Crystal record: CdMg3S2Te2 (Cmm2)

CdMg3S2Te2 was modelled from CdZn3S2Te2 (Cmm2; itself made from CdZn3S4 by substitution) by replacing Zn by Mg.

Structure relaxed by r2SCAN in the program VASP. Also run on that structure: the hybrid HSE06@PBE (GPAW). Relaxed separately: PBEsol (Quantum ESPRESSO).

Computing times, on virtual CPUs of a shared server
Method | k-points | One run
r2SCAN (VASP) | 5×5×5 | not given
r2SCAN (GPAW) | 5×5×5 | 14 min on 8 CPUs
PBEsol (Quantum ESPRESSO) | 5×5×5 | not given
HSE06@PBE (GPAW) | 3×3×3 | 2.1 min on 2 CPUs
One run is the wall time to compute the 8-atom cell from scratch, at fixed geometry with those k-points, plus any analysis of its bands, orbitals and charges, which differs between methods.

The HSE06@PBE k-mesh misses a band edge, which was reached by a step of 0.09 eV along the r2SCAN bands. Spin-orbit coupling is left out of the properties listed below, though the crystal holds Te. The formation energy's elemental references include the S8 molecule.

Property | r2SCAN | HSE06@PBE | PBEsol
Band gap (eV) | 1.82 | 2.08 | 1.30
Formation energy (eV/atom) | −1.138 | n/a | −0.922
Volume per atom (Å³) | 28.23 | n/a | 27.88
Harmonic-mean electron mass (m_e) | 0.235 | n/a | n/a
Harmonic-mean hole mass (m_e) | 0.50 | n/a | n/a

In r2SCAN the gap is indirect; the valence edge is mainly Te p.

At 0 K, the machine-learned potential SevenNet-0 finds no imaginary vibration in a supercell of 64 atoms.

The crystal is orthorhombic (Cmm2). Its primitive cell in POSCAR format:
CdMg3S2Te2
1.0
0 4.3152 4.3305
0 4.3152 -4.3305
-6.0425 0 0
S Mg Cd Te
2 3 1 2
Direct
0.7452 0.2548 0.2571
0.2548 0.7452 0.2571
0 0.5 0.464
0.5 0.5 0.0431
0.5 0 0.464
0 0 0.0224
0.2577 0.2577 0.7461
0.7423 0.7423 0.7461

Mg has 2 S at 2.49 and 2 Te at 2.76 Å; Cd has 2 S at 2.62 and 2 Te at 2.78 Å.